Relaxed structures: Hf2Al3

Films of Hf2Al3 with (100) faces were cut to different thicknesses. Each has the bulk's composition, and bare surfaces. The in-plane lattice was held at the bulk's, and all atoms relaxed.

The (100) surface of Hf2Al3 (Fdd2), 4.7 Å film, relaxed in r2SCAN (VASP):
10
Lattice="5.4944 0 0 -2.7472 6.873 0 0 0 16.6342" pbc="T T F"
Al 1.242 0 6.678
Al 3.703 1.36 6.969
Al 1.528 5.513 6.969
Hf 1.231 2.752 7.496
Hf -1.494 4.121 7.496
Hf -0.121 0.685 9.138
Hf -0.143 6.188 9.138
Al 2.901 2.077 9.665
Al 2.329 4.796 9.665
Al -0.132 3.436 9.957

The (100) surface of Hf2Al3 (Fdd2), 4.7 Å film, relaxed in PBEsol (GPAW):
10
Lattice="5.4894 0 0 -2.7447 6.8477 0 0 0 16.6342" pbc="T T F"
Al 1.241 0 6.67
Al 3.71 1.361 6.956
Al 1.515 5.486 6.956
Hf 1.228 2.739 7.51
Hf -1.492 4.109 7.509
Hf -0.119 0.685 9.125
Hf -0.144 6.163 9.125
Al 2.888 2.062 9.678
Al 2.338 4.785 9.678
Al -0.132 3.424 9.964

The (100) surface of Hf2Al3 (Fdd2), 7.1 Å film, relaxed in r2SCAN (VASP):
15
Lattice="5.4944 0 0 -2.7472 6.873 0 0 0 19.0011" pbc="T T F"
Al 1.507 5.345 6.454
Hf -1.313 4.268 6.671
Al 0.761 0.175 7.118
Al 4.034 1.542 7.568
Hf 1.364 2.936 7.91
Al 2.737 5.193 8.885
Hf 0.018 6.024 8.857
Al -0.962 3.436 9.501
Hf 0.018 0.849 10.144
Al 2.737 1.68 10.116
Hf 1.364 3.937 11.091
Al -1.461 5.331 11.433
Al 0.761 6.698 11.883
Hf 4.181 2.605 12.33
Al 1.507 1.528 12.547

The (100) surface of Hf2Al3 (Fdd2), 7.1 Å film, relaxed in PBEsol (GPAW):
15
Lattice="5.4894 0 0 -2.7447 6.8477 0 0 0 19.0011" pbc="T T F"
Al 1.507 5.384 6.465
Hf -1.315 4.244 6.703
Al 0.841 0.223 7.078
Al 3.999 1.493 7.554
Hf 1.348 2.97 7.936
Al 2.73 5.22 8.888
Hf 0.012 5.971 8.869
Al -1.005 3.424 9.501
Hf 0.012 0.877 10.132
Al 2.73 1.628 10.113
Hf 1.348 3.878 11.065
Al -1.49 5.355 11.447
Al 0.841 6.625 11.923
Hf 4.174 2.603 12.298
Al 1.507 1.464 12.536

The (100) surface of Hf2Al3 (Fdd2), 9.5 Å film, relaxed in r2SCAN (VASP):
20
Lattice="5.4944 0 0 -2.7472 6.873 0 0 0 21.368" pbc="T T F"
Al 1.503 5.223 6.451
Hf -1.276 4.217 6.665
Al 0.694 0.064 7.116
Al 4.064 1.544 7.6
Hf 1.367 2.777 7.822
Hf 0.02 6.095 8.846
Al 2.723 5.056 8.862
Al -0.781 3.406 9.492
Hf 0.009 0.725 10.147
Al 2.722 1.821 10.118
Hf 1.382 4.162 11.221
Al -1.399 5.258 11.25
Al 0.592 6.843 11.876
Al 1.35 1.62 12.506
Hf 4.141 2.658 12.522
Hf 2.74 6.213 13.546
Al -0.057 4.98 13.768
Al 2.068 3.501 14.252
Hf 2.844 0.78 14.703
Al 0.129 1.787 14.917

The (100) surface of Hf2Al3 (Fdd2), 9.5 Å film, relaxed in PBEsol (GPAW):
20
Lattice="5.4894 0 0 -2.7447 6.8477 0 0 0 21.368" pbc="T T F"
Al 1.497 5.251 6.469
Hf -1.277 4.183 6.691
Al 0.767 0.082 7.089
Al 4.043 1.492 7.587
Hf 1.356 2.794 7.814
Al 2.72 5.043 8.87
Hf 0.019 6.05 8.88
Al -0.777 3.381 9.501
Hf -0.007 0.722 10.142
Al 2.693 1.817 10.102
Hf 1.365 4.145 11.226
Al -1.424 5.241 11.266
Al 0.596 6.805 11.867
Al 1.348 1.619 12.498
Hf 4.136 2.627 12.488
Hf 2.728 6.218 13.554
Al -0.074 4.916 13.781
Al 2.14 3.506 14.279
Hf 2.84 0.759 14.677
Al 0.124 1.827 14.899
